Crystal record: Cs2KLa3Se6 (C2/m)

This crystal was modelled from CsAcTe2 (R-3m) by replacing 33.3% of the Cs by K in an ordered pattern, then replacing Ac by La, then replacing Te by Se.

How was it computed?
We optimised the atoms and lattice with plane-wave r2SCAN in our DFT code, keeping the symmetry. We then ran the hybrid HSE06 (VASP) on the result. For comparison we relaxed it with PBEsol (our DFT code).

Computing times, on virtual CPUs of a shared AMD EPYC server
Method | k-points | One run
r2SCAN (our DFT code) | 4×4×3 | 1.7 min on 1 CPU
PBEsol (our DFT code) | 4×4×3 | 51 s on 1 CPU
HSE06 (VASP) | 2×2×2 | not given
HISS+SOC (our DFT code) | 2×2×2 | 3 min on 8 CPUs
One run is the wall time to compute the 12-atom cell from scratch, at fixed geometry with those k-points, plus any analysis of its bands, orbitals and charges, which differs between methods.

Where are the atoms?
{"space_group": "C2/m (No. 12)", "abc_angstrom": [7.758, 13.434, 8.562], "angles": [90, 107.56, 90], "sites": [["Se", "8j", 0.2653, 0.1642, 0.3032], ["Se", "4i", 0.2272, 0, 0.6973], ["K", "2a", 0, 0, 0], ["Cs", "4g", 0, 0.3333, 0], ["La", "2d", 0, 0.5, 0.5], ["La", "4h", 0, 0.1668, 0.5]]}

What does the calculation predict?
Property | Method and value
Band gap (eV) | r2SCAN gives 2.61, HSE06 gives 3.01, PBEsol gives 2.13
Formation energy (eV/atom) | r2SCAN gives −2.086, PBEsol gives −1.782
Volume per atom (Å³) | r2SCAN gives 35.44, PBEsol gives 33.98
Mean static permittivity | r2SCAN gives 12.5, PBEsol gives 13.4

In r2SCAN the gap is indirect; the valence edge is mainly Se p; the conduction edge is mainly La d. LDA in the program GPAW has no result, as it didn't converge within the allowed steps. TASK in the program GPAW has no result, as it didn't converge within the allowed steps.

What is known of its stability?
At 0 K, r2SCAN finds no imaginary vibration at the zone centre.